Relaxed structures: K2SbBr5

In K2SbBr5, every Sb atom was replaced by P, As or In. Each began in the structure of K2SbBr5, and the atoms and the lattice relaxed within its symmetry.

K2SbBr5 (C2), relaxed in rMS-RPBEl (VASP):
{"group": "C2", "cell": {"a": 15.214, "b": 6.692, "c": 9.685, "beta": 124.96}, "sites": [["Br", "2a", 0, 0.4067, 0], ["Br", "4c", 0.0464, 0.9981, 0.3248], ["Br", "4c", 0.2223, 0.0042, 0.1383], ["K", "4c", 0.2027, 0.0014, 0.7577], ["Sb", "2a", 0, 0.0191, 0]]}

K2PBr5 (C2), unstable to distortion according to a learned potential, relaxed in PBEsol (our DFT code):
{"group": "C2", "cell": {"a": 13.743, "b": 6.069, "c": 8.789, "beta": 120.95}, "sites": [["Br", "2a", 0, 0.4067, 0], ["Br", "4c", 0.0397, 0.9881, 0.3156], ["Br", "4c", 0.2139, 0.0057, 0.1207], ["K", "4c", 0.2119, 0.0051, 0.7426], ["P", "2a", 0, 0.0289, 0]]}

K2PBr5 (C2), unstable to distortion according to a learned potential, relaxed in rMS-RPBEl (VASP):
{"group": "C2", "cell": {"a": 14.899, "b": 6.557, "c": 9.271, "beta": 123.42}, "sites": [["Br", "2a", 0, 0.376, 0], ["Br", "4c", 0.0402, 0.9978, 0.31], ["Br", "4c", 0.2076, 0.0085, 0.1313], ["K", "4c", 0.2048, 0.0072, 0.7523], ["P", "2a", 0, 0.0305, 0]]}

K2AsBr5 (C2), unstable to distortion according to a learned potential, relaxed in PBEsol (our DFT code):
{"group": "C2", "cell": {"a": 13.791, "b": 6.123, "c": 8.918, "beta": 121.51}, "sites": [["As", "2a", 0, 0.0309, 0], ["Br", "2a", 0, 0.4266, 0], ["Br", "4c", 0.0421, 0.9771, 0.3203], ["Br", "4c", 0.2205, 0.0056, 0.1242], ["K", "4c", 0.2116, 0.0052, 0.7452]]}

K2AsBr5 (C2), unstable to distortion according to a learned potential, relaxed in rMS-RPBEl (VASP):
{"group": "C2", "cell": {"a": 14.903, "b": 6.685, "c": 9.371, "beta": 124.09}, "sites": [["As", "2a", 0, 0.0363, 0], ["Br", "2a", 0, 0.398, 0], ["Br", "4c", 0.0418, 0.988, 0.3139], ["Br", "4c", 0.2138, 0.0068, 0.1361], ["K", "4c", 0.2071, 0.0047, 0.7567]]}

K2InBr5 (C2), relaxed in rMS-RPBEl (VASP):
{"group": "C2", "cell": {"a": 14.763, "b": 7.066, "c": 8.823, "beta": 124.61}, "sites": [["Br", "2a", 0, 0.4223, 0], ["Br", "4c", 0.031, 0.9166, 0.2997], ["Br", "4c", 0.2226, 0.0312, 0.1622], ["In", "2a", 0, 0.0563, 0], ["K", "4c", 0.2231, 0.0295, 0.7688]]}

K2AsBr5 (C2), held on the lattice of K2SbBr5, relaxed in r2SCAN (our DFT code):
{"group": "C2", "cell": {"a": 14.039, "b": 6.227, "c": 9.379, "beta": 123.14}, "sites": [["As", "2a", 0, 0.0313, 0], ["Br", "2a", 0, 0.4177, 0], ["Br", "4c", 0.0499, 0.9894, 0.3162], ["Br", "4c", 0.2212, 0.0019, 0.12], ["K", "4c", 0.2044, 0.0008, 0.7454]]}

K2AsBr5 (C2), held on the lattice of K2SbBr5, relaxed in PBEsol (our DFT code):
{"group": "C2", "cell": {"a": 13.96, "b": 6.042, "c": 9.271, "beta": 122.08}, "sites": [["As", "2a", 0, 0.0302, 0], ["Br", "2a", 0, 0.4297, 0], ["Br", "4c", 0.0479, 0.9859, 0.3147], ["Br", "4c", 0.2178, 0.0009, 0.1144], ["K", "4c", 0.2036, 0.9999, 0.7416]]}

K2AsBr5 (C2), held on the lattice of K2SbBr5, relaxed in rMS-RPBEl (VASP):
{"group": "C2", "cell": {"a": 15.221, "b": 6.685, "c": 9.686, "beta": 124.96}, "sites": [["As", "2a", 0, 0.0364, 0], ["Br", "2a", 0, 0.3969, 0], ["Br", "4c", 0.0442, 0.9923, 0.3088], ["Br", "4c", 0.211, 0.0055, 0.1315], ["K", "4c", 0.2014, 0.0022, 0.7565]]}
